Relaxed structures: MgZn3C4N8

In MgZn3C4N8, every Zn atom was replaced by Ca or Sn. Each began in the structure of MgZn3C4N8, and the atoms and the lattice relaxed within its symmetry.

MgZn3C4N8 (R-3m), relaxed in r2SCAN (our DFT code):
{"group": "R-3m", "cell": {"a": 6.485, "c": 14.042}, "sites": [["C", "3b", 0, 0, 0.5], ["C", "9d", 0, 0.5, 0.5], ["Mg", "3a", 0, 0, 0], ["N", "6c", 0, 0, 0.4127], ["N", "18h", 0.0006, 0.5003, 0.4128], ["Zn", "9e", 0, 0.5, 0]]}

MgZn3C4N8 (R-3m), relaxed in BEEF-vdW (VASP):
{"group": "R-3m", "cell": {"a": 6.619, "c": 14.159}, "sites": [["C", "3b", 0, 0, 0.5], ["C", "9d", 0, 0.5, 0.5], ["Mg", "3a", 0, 0, 0], ["N", "6c", 0, 0, 0.4129], ["N", "18h", 0.002, 0.501, 0.587], ["Zn", "9e", 0, 0.5, 0]]}

MgZn3C4N8 (R-3m), relaxed in LDA (CP2K):
{"group": "R-3m", "cell": {"a": 6.392, "c": 13.973}, "sites": [["C", "3b", 0, 0, 0.5], ["C", "9d", 0, 0.5, 0.5], ["Mg", "3a", 0, 0, 0], ["N", "6c", 0, 0, 0.4121], ["N", "18h", 0.0025, 0.5013, 0.4122], ["Zn", "9e", 0, 0.5, 0]]}

Ca3MgC4N8 (R-3m), relaxed in PBEsol (our DFT code):
{"group": "R-3m", "cell": {"a": 7.126, "c": 14.552}, "sites": [["C", "3b", 0, 0, 0.5], ["C", "9d", 0, 0.5, 0.5], ["Ca", "9e", 0, 0.5, 0], ["Mg", "3a", 0, 0, 0], ["N", "6c", 0, 0, 0.4156], ["N", "18h", 0.0227, 0.5114, 0.5842]]}

Ca3MgC4N8 (R-3m), relaxed in HSE06 (our DFT code):
{"group": "R-3m", "cell": {"a": 7.204, "c": 14.528}, "sites": [["C", "3b", 0, 0, 0.5], ["C", "9d", 0, 0.5, 0.5], ["Ca", "9e", 0, 0.5, 0], ["Mg", "3a", 0, 0, 0], ["N", "6c", 0, 0, 0.4161], ["N", "18h", 0.0229, 0.5115, 0.5837]]}

Ca3MgC4N8 (R-3m), relaxed in LDA (CP2K):
{"group": "R-3m", "cell": {"a": 7.036, "c": 14.535}, "sites": [["C", "3b", 0, 0, 0.5], ["C", "9d", 0, 0.5, 0.5], ["Ca", "9e", 0, 0.5, 0], ["Mg", "3a", 0, 0, 0], ["N", "6c", 0, 0, 0.4157], ["N", "18h", 0.0218, 0.5109, 0.5841]]}

MgSn3C4N8 (R-3m), unstable to distortion according to a learned potential, relaxed in PBEsol (our DFT code):
{"group": "R-3m", "cell": {"a": 7.371, "c": 14.778}, "sites": [["C", "3b", 0, 0, 0.5], ["C", "9d", 0, 0.5, 0.5], ["Mg", "3a", 0, 0, 0], ["N", "6c", 0, 0, 0.4166], ["N", "18h", 0.0371, 0.5185, 0.5822], ["Sn", "9e", 0, 0.5, 0]]}

MgSn3C4N8 (R-3m), unstable to distortion according to a learned potential, relaxed in BEEF-vdW (VASP):
{"group": "R-3m", "cell": {"a": 7.583, "c": 14.842}, "sites": [["C", "3b", 0, 0, 0.5], ["C", "9d", 0, 0.5, 0.5], ["Mg", "3a", 0, 0, 0], ["N", "6c", 0, 0, 0.417], ["N", "18h", 0.0401, 0.5201, 0.5816], ["Sn", "9e", 0, 0.5, 0]]}

MgSn3C4N8 (R-3m), unstable to distortion according to a learned potential, relaxed in HSE06 (our DFT code):
{"group": "R-3m", "cell": {"a": 7.493, "c": 14.674}, "sites": [["C", "3b", 0, 0, 0.5], ["C", "9d", 0, 0.5, 0.5], ["Mg", "3a", 0, 0, 0], ["N", "6c", 0, 0, 0.4168], ["N", "18h", 0.038, 0.519, 0.5819], ["Sn", "9e", 0, 0.5, 0]]}

MgSn3C4N8 (R-3m), unstable to distortion according to a learned potential, relaxed in LDA (CP2K):
{"group": "R-3m", "cell": {"a": 7.271, "c": 14.724}, "sites": [["C", "3b", 0, 0, 0.5], ["C", "9d", 0, 0.5, 0.5], ["Mg", "3a", 0, 0, 0], ["N", "6c", 0, 0, 0.4166], ["N", "18h", 0.0355, 0.5177, 0.5825], ["Sn", "9e", 0, 0.5, 0]]}

MgSn3C4N8 (R-3m), held on the lattice of MgZn3C4N8, relaxed in r2SCAN (our DFT code):
{"group": "R-3m", "cell": {"a": 6.486, "c": 14.041}, "sites": [["C", "3b", 0, 0, 0.5], ["C", "9d", 0, 0.5, 0.5], ["Mg", "3a", 0, 0, 0], ["N", "6c", 0, 0, 0.414], ["N", "18h", 0.0377, 0.5188, 0.585], ["Sn", "9e", 0, 0.5, 0]]}

MgSn3C4N8 (R-3m), held on the lattice of MgZn3C4N8, relaxed in PBEsol (our DFT code):
{"group": "R-3m", "cell": {"a": 6.461, "c": 14.033}, "sites": [["C", "3b", 0, 0, 0.5], ["C", "9d", 0, 0.5, 0.5], ["Mg", "3a", 0, 0, 0], ["N", "6c", 0, 0, 0.4134], ["N", "18h", 0.0361, 0.518, 0.5857], ["Sn", "9e", 0, 0.5, 0]]}

MgSn3C4N8 (R-3m), held on the lattice of MgZn3C4N8, relaxed in HSE06 (our DFT code):
{"group": "R-3m", "cell": {"a": 6.534, "c": 14.022}, "sites": [["C", "3b", 0, 0, 0.5], ["C", "9d", 0, 0.5, 0.5], ["Mg", "3a", 0, 0, 0], ["N", "6c", 0, 0, 0.4145], ["N", "18h", 0.0408, 0.5204, 0.5844], ["Sn", "9e", 0, 0.5, 0]]}

MgSn3C4N8 (R-3m), held on the lattice of MgZn3C4N8, relaxed in LDA (CP2K):
{"group": "R-3m", "cell": {"a": 6.392, "c": 13.973}, "sites": [["C", "3b", 0, 0, 0.5], ["C", "9d", 0, 0.5, 0.5], ["Mg", "3a", 0, 0, 0], ["N", "6c", 0, 0, 0.413], ["N", "18h", 0.0314, 0.5157, 0.5862], ["Sn", "9e", 0, 0.5, 0]]}
